Trigonal Sr3SbFeO6 from first principles

The starting structure is that of Sr3ZnIrO6 (R-3c), with Zn replaced by Fe, and Ir replaced by Sb.

Method
VASP relaxed the atoms and the lattice in PBE+U, with PBE PAW potentials (O, Fe_pv, Sr_sv, Sb), a 520 eV cutoff, Gaussian smearing of 0.05 eV, U = 5.3 eV on Fe d and 3×3×3 k-points along the computed cell's own vectors. r2SCAN was run once at that geometry, with no U, from the same starting spins. The spins are collinear and spin–orbit coupling is left out, so no moment has an orbital part. An atom's moment is the part within a sphere round it, so the atoms' moments needn't add up to the cell's. In a test, such moments on V to Ni lay typically 0.2 to 0.4 μB from measured ordered moments. In a test, a search of spin orders like the one below ended with antiparallel spins for three in four known antiferromagnets, and with parallel ones for seven in eight ferromagnets.

Computing times, on virtual CPUs of a shared Intel Xeon server
Method | k-points | Work | Runs | Total CPU time
PBE+U (VASP) | 3×3×3 | 1 cell of 22 atoms, relaxed | 4 | 2 h
r2SCAN (VASP) | 3×3×3 | 1 cell of 22 atoms, fixed geometry | 1 | 22 min
A total includes any relaxation, mostly from another method's geometry, and further runs for band edges, spin states, other properties or references, whose cells and meshes can differ.

A machine-learned potential finds that the relaxed structure, once disturbed, distorts and gains about 37 meV per atom or more. In a metal, r2SCAN tends to overstate moments. The PBE+U formation energy is against the pure elements, each relaxed by the same method but with no U on Fe. It includes the fitted corrections of Wang et al. (2021) that the Materials Project uses: −0.687 eV for each O and −2.256 eV for each Fe. In a test on known compounds, such values lay typically 0.05 eV per atom from measured enthalpies, and over 0.18 in one case of ten. It doesn't show whether the crystal is stable against other compounds.

Results
Property | Method and value
Net spin moment of the 22-atom cell | PBE+U gives 9.30 μB, r2SCAN gives 9.30 μB
Formation energy | PBE+U gives −2.438 eV/atom
Volume | PBE+U gives 15.24 Å³ per atom

In PBE+U the state given has parallel spins, and no gap or one of under 0.1 eV. Its spins started with sizes of 5 μB on Fe. The crystal was first relaxed from a start with parallel spins, and one other pattern of signs was then tried at that geometry. The first state is the one given. The other had antiparallel spins that cancel, and lay 12 meV per atom of Fe above it. An order that wasn't tried may lie lower. The relaxation kept the symmetry of the atoms and their starting spins. Any distortions of under 0.02 Å were then averaged out.

Structure
The crystal is trigonal, R-3c (No. 167, hexagonal axes), with a = 10.075 Å, c = 11.444 Å. These and the sites are of the conventional cell, and the computed one has 22 atoms.

Element | Site | Position | Spin moment in PBE+U (μB) | Spin moment in r2SCAN (μB)
O | 36f | 0.1796, 0.0266, 0.1151 | 0.09 | 0.12
Fe | 6a | 0, 0, 1/4 | 3.74 | 3.53
Sr | 18e | 0, 0.3566, 1/4 | 0.01 | 0.01
Sb | 6b | 0, 0, 0 | 0.15 | 0.17